BeZn5S4Se2 (P3m1)

BeZn5S4Se2 was derived from MgZn5S4Se2 (P3m1; itself made from ZnS by substitution) by replacing Mg by Be.

How was it computed?
Structure relaxed by r2SCAN in our DFT code. Also run on that structure: the hybrid HSE06 (VASP). Relaxed separately: PBEsol (our DFT code).

Computing times, on virtual CPUs of a shared AMD EPYC server
Method | k-points | One run
r2SCAN (our DFT code) | 8×8×1 | 35 s on 1 CPU
PBEsol (our DFT code) | 8×8×1 | 21 s on 1 CPU
r2SCAN+rVV10 (VASP) | 8×8×1 | not given
DD-PBE0 (our DFT code) | 4×4×1 | 56 s on 1 CPU
HSE06 (VASP) | 4×4×1 | not given
One run is the wall time to compute the 12-atom cell from scratch, at fixed geometry with those k-points, plus any analysis of its bands, orbitals and charges, which differs between methods. One run of DD-PBE0 (our DFT code) leaves out the run for its permittivity. Semilocal runs correct the energies, forces and stresses of HSE06 (VASP) for a coarse k-mesh, and a single run's time leaves them out.

The formation energy's elemental references include the S8 molecule. The HSE06 k-mesh is coarse, which can put its gap about 0.05 eV off.

What does the calculation predict?
Property | Method and value
Band gap (eV) | r2SCAN gives 2.38, HSE06 gives 2.98, PBEsol gives 1.76
Formation energy (eV/atom) | r2SCAN gives −0.955, PBEsol gives −0.791
Volume per atom (Å³) | r2SCAN gives 19.69, PBEsol gives 19.33
Mean static permittivity | r2SCAN gives 8.6, PBEsol gives 9.0
Bulk modulus (GPa) | PBEsol gives 76
Harmonic-mean electron mass (m_e) | r2SCAN gives 0.198, HSE06 gives 0.201, PBEsol gives 0.171

In r2SCAN the gap is direct; the valence edge is mainly Se p; the conduction edge is mainly Zn s and S s. SCAN+rVV10 in the program VASP has no result, as its relaxation didn't settle in 14 steps.

What is known of its stability?
At 0 K, r2SCAN finds no imaginary vibration at the zone centre.

Where are the atoms?
The crystal is trigonal (P3m1). Its primitive cell in extended XYZ format, in Å:
12
Lattice="1.9078 -3.3045 0 1.9078 3.3045 0 0 0 18.7407" pbc="T T T"
Be 0 0 6.304
S 1.908 -1.101 17.991
S 0 0 8.397
S 0 0 14.883
S 1.908 1.101 2.369
Zn 1.908 -1.101 15.662
Zn 0 0 12.566
Zn 1.908 -1.101 3.153
Zn 1.908 1.101 9.174
Zn 1.908 1.101 0.036
Se 1.908 -1.101 5.603
Se 1.908 1.101 11.619

Be has 1 S at 2.09 and 3 Se at 2.31 Å.